Relaxed structures: Hf3TiO8

One point defect at a time was put into Hf3TiO8: O vacancy (4-fold site); Ti interstitial; H interstitial. The perfect cell has 24 atoms. Its lattice was held, and the atoms relaxed.

Hf3TiO8 (Fmm2), relaxed in PBE (VASP):
{"group": "Fmm2", "cell": {"a": 7.119, "b": 7.12, "c": 10.465}, "sites": [["Hf", "4a", 0, 0, 0.25], ["Hf", "8b", 0.25, 0.25, 0], ["O", "8c", 0, 0.2077, 0.4079], ["O", "8c", 0, 0.2248, 0.6588], ["O", "8d", 0.2077, 0, 0.0921], ["O", "8d", 0.2248, 0, 0.8412], ["Ti", "4a", 0, 0, 0.75]]}

A neutral O vacancy (4-fold site) in Hf3TiO8 (Fmm2), 24-atom cell, relaxed in PBE (VASP) (doubtful: the result may have an error that comes from the set-up or the analysis):
23
Lattice="0 3.5601 -5.2325 0 3.5601 5.2325 7.1194 0 0" pbc="T T T"
O 5.368 3.367 -3.558
O 1.799 3.732 -3.579
Ti 5.325 1.78 -2.6
Ti 1.638 5.34 -2.58
Hf 5.28 5.34 -2.608
O 3.697 1.78 -1.678
O 3.365 5.34 -1.681
O 6.922 1.78 -1.607
O 1.74 3.343 -1.001
O 5.368 3.902 -0.956
Hf 7.112 0.033 0.041
Hf 7.112 3.527 0.041
Hf 3.542 3.579 -0.031
O 3.966 1.78 0.871
O 0.329 5.34 0.888
O 3.279 5.34 0.964
O 6.931 1.78 1.124
O 1.799 3.388 1.653
O 5.368 3.753 1.674
Hf 1.774 5.34 2.577
O 1.74 3.778 4.231
O 5.368 3.218 4.276
Hf 3.542 3.541 5.201

A neutral Ti interstitial in Hf3TiO8 (Fmm2), 24-atom cell, relaxed in PBE (VASP):
25
Lattice="0 3.5601 -5.2325 0 3.5601 5.2325 7.1194 0 0" pbc="T T T"
Hf 3.56 3.56 -5.083
O 5.229 3.417 -3.601
O 1.891 3.703 -3.601
Ti 0 3.56 -2.609
O 6.966 1.676 -1.626
O 3.714 1.905 -1.584
O 3.406 5.216 -1.584
O 0.153 5.444 -1.626
O 1.665 3.321 -1.042
O 5.454 3.799 -1.042
Hf 3.56 3.56 -0.171
Hf 0 3.56 0.234
O 3.752 1.855 1.017
O 3.368 5.265 1.017
O 6.91 1.658 1.076
O 0.21 5.463 1.076
O 1.708 3.424 1.576
O 5.412 3.696 1.576
Ti 1.837 1.837 2.605
Hf 5.219 1.877 2.616
Hf 1.901 5.244 2.616
Ti 5.282 5.284 2.605
O 5.237 3.364 4.193
O 1.883 3.756 4.193
Hf 0 3.56 5.021

A neutral H interstitial in Hf3TiO8 (Fmm2), 24-atom cell, spin-polarized, relaxed in PBE (VASP):
25
Lattice="0 3.5601 -5.2325 0 3.5601 5.2325 7.1194 0 0" pbc="T T T"
O 5.527 3.515 -3.6
O 2.067 3.798 -3.511
Hf 1.833 1.873 -2.602
Ti 5.387 1.899 -2.628
H 3.219 4.282 -2.449
O 3.456 5.031 -1.812
O 7.001 1.668 -1.654
O 3.761 1.753 -1.686
O 0.153 5.303 -1.559
O 5.416 3.74 -0.99
O 1.804 3.2 -0.89
Hf 7.081 0.071 -0.068
Hf 3.56 0.177 0.041
Hf 0.04 3.708 0.033
Hf 3.601 3.658 0.007
O 4.042 1.902 0.939
O 3.502 5.452 0.911
O 0.421 5.48 0.973
O 0.002 1.849 1.05
O 2.016 3.584 1.625
O 5.564 3.8 1.673
Ti 1.614 2 2.491
Hf 5.475 1.864 2.596
O 1.828 3.728 4.225
O 5.283 3.208 4.268
